Crystal record: Hf6SiGe5 (C2)

This crystal was modelled from ZrSi (Cmcm) by replacing 83.3% of the Si by Ge in an ordered pattern, then replacing Zr by Hf.

Method
Structure relaxed by r2SCAN in the program VASP. Relaxed separately: the machine-learned potential SevenNet-l3i5.

Computing times, on virtual CPUs of a shared Intel Xeon server
Method | k-points | One run
r2SCAN (VASP) | 7×5×5 | not given
r2SCAN (GPAW) | 7×5×5 | 4.6 min on 8 CPUs
MS2 (VASP) | 7×5×5 | not given
SevenNet-l3i5 | n/a | 1.3 s on 1 CPU
One run is the wall time to compute the 12-atom cell from scratch, at fixed geometry with those k-points, plus any analysis of its bands, orbitals and charges, which differs between methods.

The density of states is a broadened average over interpolated bands, and can be 20% or more from the value at the Fermi level itself.

Structure
data_Hf6SiGe5
_symmetry_space_group_name_H-M 'C2'
_symmetry_Int_Tables_number 5
_cell_length_a 8.503
_cell_length_b 9.974
_cell_length_c 5.345
_cell_angle_alpha 90
_cell_angle_beta 109.54
_cell_angle_gamma 90
loop_
_atom_site_label
_atom_site_fract_x
_atom_site_fract_y
_atom_site_fract_z
Ge1 0.1648 0.1729 0.8313
Si1 0 0.6674 0.5
Ge2 0.1659 0.497 0.3357
Ge3 0 0.995 0
Hf1 0.1662 0.4415 0.8335
Hf2 0 0.9343 0.5
Hf3 0.171 0.2274 0.3349
Hf4 0 0.7257 0

Properties
Method | Formation energy (eV/atom) | Volume per atom (Å³) | Bulk modulus (GPa) | Density of states within 0.4 eV of E_F (states/eV per atom)
r2SCAN | −0.699 | 17.80 | n/a | 0.32
SevenNet-l3i5 | −0.682 | 18.35 | 127 | n/a

It has no band gap in r2SCAN, and the states at the Fermi level are mainly Hf d.

Stability
At 0 K, SevenNet-l3i5 finds no imaginary vibration in a supercell of 24 atoms.